Relaxed structures: FeGe2

A uniaxial stress strained FeGe2 along [001]. Positive strain is tensile. The atoms and the rest of the lattice relaxed, so that the only stress is the imposed one.

FeGe2 (I4/mcm), spin-polarized, relaxed in LAK (VASP):
{"group": "I4/mcm", "cell": {"a": 6.077, "c": 5.008}, "sites": [["Fe", "4a", 0, 0, 0.25], ["Ge", "8h", 0.1537, 0.3463, 0.5]]}

FeGe2 (I4/mcm), -1.5% uniaxial strain along [001], spin-polarized, relaxed in r2SCAN (VASP):
{"group": "I4/mcm", "cell": {"a": 5.934, "c": 4.835}, "sites": [["Fe", "4a", 0, 0, 0.25], ["Ge", "8h", 0.1547, 0.3453, 0]]}

FeGe2 (I4/mcm), -1.5% uniaxial strain along [001], spin-polarized, relaxed in PBEsol (VASP):
{"group": "I4/mcm", "cell": {"a": 5.829, "c": 4.805}, "sites": [["Fe", "4a", 0, 0, 0.25], ["Ge", "8h", 0.1566, 0.3434, 0.5]]}

FeGe2 (I4/mcm), -0.75% uniaxial strain along [001], spin-polarized, relaxed in r2SCAN (VASP):
{"group": "I4/mcm", "cell": {"a": 5.927, "c": 4.872}, "sites": [["Fe", "4a", 0, 0, 0.25], ["Ge", "8h", 0.1547, 0.3453, 0.5]]}

FeGe2 (I4/mcm), -0.75% uniaxial strain along [001], spin-polarized, relaxed in PBEsol (VASP):
{"group": "I4/mcm", "cell": {"a": 5.819, "c": 4.842}, "sites": [["Fe", "4a", 0, 0, 0.25], ["Ge", "8h", 0.1567, 0.3433, 0.5]]}

FeGe2 (I4/mcm), +0.75% uniaxial strain along [001], spin-polarized, relaxed in r2SCAN (VASP):
{"group": "I4/mcm", "cell": {"a": 5.913, "c": 4.946}, "sites": [["Fe", "4a", 0, 0, 0.25], ["Ge", "8h", 0.1547, 0.3453, 0.5]]}

FeGe2 (I4/mcm), +0.75% uniaxial strain along [001], spin-polarized, relaxed in PBEsol (VASP):
{"group": "I4/mcm", "cell": {"a": 5.8, "c": 4.915}, "sites": [["Fe", "4a", 0, 0, 0.25], ["Ge", "8h", 0.1568, 0.3432, 0.5]]}

FeGe2 (I4/mcm), +1.5% uniaxial strain along [001], spin-polarized, relaxed in r2SCAN (VASP):
{"group": "I4/mcm", "cell": {"a": 5.908, "c": 4.982}, "sites": [["Fe", "4a", 0, 0, 0.25], ["Ge", "8h", 0.1547, 0.3453, 0.5]]}

FeGe2 (I4/mcm), +1.5% uniaxial strain along [001], spin-polarized, relaxed in PBEsol (VASP):
{"group": "I4/mcm", "cell": {"a": 5.79, "c": 4.952}, "sites": [["Fe", "4a", 0, 0, 0.25], ["Ge", "8h", 0.1568, 0.3432, 0.5]]}

FeGe2 (I4/mcm), +1.5% uniaxial strain along [001], spin-polarized, relaxed in LAK (VASP):
{"group": "I4/mcm", "cell": {"a": 6.062, "c": 5.084}, "sites": [["Fe", "4a", 0, 0, 0.25], ["Ge", "8h", 0.1538, 0.3462, 0.5]]}

FeGe2 (I4/mcm), +1.5% uniaxial strain along [001], other dimensions held, spin-polarized, relaxed in r2SCAN (VASP):
{"group": "I4/mcm", "cell": {"a": 5.92, "c": 4.982}, "sites": [["Fe", "4a", 0, 0, 0.25], ["Ge", "8h", 0.1547, 0.3453, 0.5]]}

FeGe2 (I4/mcm), +1.5% uniaxial strain along [001], other dimensions held, spin-polarized, relaxed in PBEsol (VASP):
{"group": "I4/mcm", "cell": {"a": 5.809, "c": 4.952}, "sites": [["Fe", "4a", 0, 0, 0.25], ["Ge", "8h", 0.1568, 0.3432, 0.5]]}
